Relaxed structures: TaNbC2

In TaNbC2, every Ta atom was replaced by Ti or Hf. Each began in the structure of TaNbC2, and the atoms and the lattice relaxed within its symmetry.

TiNbC2 (P4/mmm), relaxed in PBEsol (VASP):
{"group": "P4/mmm", "cell": {"a": 3.099, "c": 4.373}, "sites": [["C", "1b", 0, 0, 0.5], ["C", "1c", 0.5, 0.5, 0], ["Nb", "1a", 0, 0, 0], ["Ti", "1d", 0.5, 0.5, 0.5]]}

HfNbC2 (P4/mmm), held on the lattice of TaNbC2, relaxed in PBEsol (VASP):
{"group": "P4/mmm", "cell": {"a": 3.144, "c": 4.445}, "sites": [["C", "1b", 0, 0, 0.5], ["C", "1c", 0.5, 0.5, 0], ["Hf", "1d", 0.5, 0.5, 0.5], ["Nb", "1a", 0, 0, 0]]}

HfNbC2 (P4/mmm), held on the lattice of TaNbC2, relaxed in r2SCAN (GPAW):
{"group": "P4/mmm", "cell": {"a": 3.162, "c": 4.471}, "sites": [["C", "1b", 0, 0, 0.5], ["C", "1c", 0.5, 0.5, 0], ["Hf", "1d", 0.5, 0.5, 0.5], ["Nb", "1a", 0, 0, 0]]}
